Relaxed structures: Hf12Te3S

Biaxial strain was applied to Hf12Te3S in the (001) plane. Positive strain is tensile. Indices refer to the conventional cell of the ordered crystal (P1). The atoms and the rest of the lattice relaxed, so that the only stress is the imposed one.

Hf12Te3S (P1), +1.2% biaxial strain in the (001) plane, relaxed in r2SCAN:
16
Lattice="0.7474 -2.6104 -7.8219 1.0234 -2.6364 7.8317 -8.401 -0.0057 0.0053" pbc="T T T"
Hf -1.56 -3.26 -4.167
Hf -6.838 -2.397 -3.665
Hf -3.566 -1.476 -2.456
Te -0.121 -4.262 -1.899
Te -6.126 -0.778 -1.33
Hf -0.619 -1.52 -1.137
Hf -5.903 -3.614 -1.002
Hf -2.694 -3.769 -0.701
Hf -3.88 -1.327 0.784
Hf 0.17 -4.431 1.021
S -1.37 -2.145 1.328
Hf -7.256 -1.043 1.362
Te -5.599 -3.384 1.853
Hf -2.754 -4.13 2.449
Hf 0.212 -2.915 3.631
Hf -5.139 -1.569 4.05

Hf12Te3S (P1), +1.2% biaxial strain in the (001) plane, relaxed in PBEsol:
16
Lattice="0.7469 -2.6054 -7.7494 1.0095 -2.6072 7.7498 -8.3154 0.0003 0.0109" pbc="T T T"
Hf -1.534 -3.255 -4.143
Hf -6.772 -2.386 -3.635
Hf -3.525 -1.469 -2.431
Te -0.124 -4.245 -1.881
Te -6.065 -0.779 -1.32
Hf -0.611 -1.517 -1.128
Hf -5.83 -3.596 -0.999
Hf -2.671 -3.741 -0.686
Hf -3.827 -1.306 0.77
Hf 0.164 -4.4 1.007
S -1.337 -2.116 1.332
Hf -7.181 -1.013 1.354
Te -5.541 -3.345 1.828
Hf -2.729 -4.089 2.417
Hf 0.206 -2.888 3.588
Hf -5.095 -1.553 4.019

Hf12Te3S (P1), +2.4% biaxial strain in the (001) plane, relaxed in r2SCAN:
16
Lattice="0.7677 -2.6358 -7.7568 1.024 -2.6732 7.7681 -8.5006 -0.0058 0.0173" pbc="T T T"
Hf -1.588 -3.281 -4.116
Hf -6.92 -2.426 -3.626
Hf -3.6 -1.487 -2.415
Te -0.107 -4.304 -1.879
Te -6.192 -0.785 -1.306
Hf -0.625 -1.536 -1.136
Hf -5.961 -3.653 -0.996
Hf -2.714 -3.813 -0.71
Hf -3.919 -1.354 0.795
Hf 0.178 -4.508 1.023
S -1.384 -2.194 1.321
Hf -7.364 -1.057 1.37
Te -5.679 -3.42 1.855
Hf -2.791 -4.184 2.422
Hf 0.201 -2.954 3.602
Hf -5.207 -1.564 4.024

Hf12Te3S (P1), +2.4% biaxial strain in the (001) plane, relaxed in PBEsol:
16
Lattice="0.7689 -2.6322 -7.6841 1.0084 -2.6422 7.6843 -8.414 0.0003 0.0249" pbc="T T T"
Hf -1.56 -3.279 -4.093
Hf -6.854 -2.416 -3.592
Hf -3.557 -1.479 -2.39
Te -0.108 -4.289 -1.862
Te -6.128 -0.786 -1.294
Hf -0.612 -1.534 -1.131
Hf -5.886 -3.638 -0.99
Hf -2.688 -3.784 -0.698
Hf -3.868 -1.333 0.783
Hf 0.169 -4.474 1.008
S -1.353 -2.161 1.324
Hf -7.288 -1.025 1.365
Te -5.622 -3.379 1.833
Hf -2.769 -4.141 2.388
Hf 0.193 -2.927 3.557
Hf -5.163 -1.548 3.995

Hf12Te3S (P1), +3.6% biaxial strain in the (001) plane, relaxed in r2SCAN:
16
Lattice="0.7949 -2.6577 -7.6913 1.0178 -2.7135 7.7049 -8.6002 -0.0059 0.0371" pbc="T T T"
Hf -1.616 -3.299 -4.058
Hf -6.999 -2.456 -3.578
Hf -3.627 -1.494 -2.368
Te -0.081 -4.338 -1.86
Te -6.256 -0.786 -1.279
Hf -0.634 -1.548 -1.134
Hf -6.009 -3.686 -0.977
Hf -2.726 -3.857 -0.715
Hf -3.962 -1.385 0.814
Hf 0.183 -4.608 1.023
S -1.396 -2.244 1.316
Hf -7.474 -1.067 1.384
Te -5.771 -3.456 1.869
Hf -2.832 -4.239 2.399
Hf 0.179 -2.998 3.567
Hf -5.279 -1.558 4.003

Hf12Te3S (P1), +3.6% biaxial strain in the (001) plane, relaxed in PBEsol:
16
Lattice="0.7944 -2.6577 -7.6205 1.0036 -2.6786 7.6205 -8.5126 0.0004 0.0432" pbc="T T T"
Hf -1.587 -3.304 -4.042
Hf -6.933 -2.445 -3.545
Hf -3.584 -1.485 -2.347
Te -0.085 -4.326 -1.846
Te -6.188 -0.792 -1.265
Hf -0.616 -1.548 -1.133
Hf -5.935 -3.678 -0.974
Hf -2.7 -3.826 -0.708
Hf -3.911 -1.363 0.8
Hf 0.172 -4.561 1.007
S -1.368 -2.207 1.317
Hf -7.399 -1.035 1.38
Te -5.712 -3.412 1.845
Hf -2.811 -4.194 2.361
Hf 0.174 -2.969 3.524
Hf -5.232 -1.542 3.974

Hf12Te3S (P1), +3.6% biaxial strain in the (001) plane, other dimensions held, relaxed in r2SCAN:
16
Lattice="0.7567 -2.6764 -7.8881 1.056 -2.6948 7.8974 -8.6002 -0.0058 -0.0035" pbc="T T T"
Hf -1.614 -3.3 -4.184
Hf -7.012 -2.457 -3.709
Hf -3.651 -1.53 -2.467
Te -0.122 -4.357 -1.913
Te -6.264 -0.794 -1.339
Hf -0.648 -1.555 -1.148
Hf -6.05 -3.696 -1.039
Hf -2.751 -3.858 -0.73
Hf -3.95 -1.367 0.799
Hf 0.184 -4.513 1.046
S -1.418 -2.246 1.306
Hf -7.457 -1.09 1.377
Te -5.713 -3.462 1.859
Hf -2.793 -4.244 2.454
Hf 0.22 -2.978 3.669
Hf -5.262 -1.569 4.065

Hf12Te3S (P1), +3.6% biaxial strain in the (001) plane, other dimensions held, relaxed in PBEsol:
16
Lattice="0.755 -2.671 -7.8176 1.043 -2.6653 7.8177 -8.5126 0.0004 0.0011" pbc="T T T"
Hf -1.586 -3.301 -4.168
Hf -6.945 -2.444 -3.679
Hf -3.606 -1.522 -2.441
Te -0.121 -4.34 -1.899
Te -6.202 -0.796 -1.332
Hf -0.636 -1.552 -1.142
Hf -5.97 -3.681 -1.035
Hf -2.724 -3.831 -0.715
Hf -3.898 -1.347 0.786
Hf 0.173 -4.489 1.026
S -1.377 -2.204 1.323
Hf -7.38 -1.053 1.369
Te -5.662 -3.42 1.835
Hf -2.769 -4.201 2.422
Hf 0.206 -2.952 3.62
Hf -5.219 -1.555 4.037
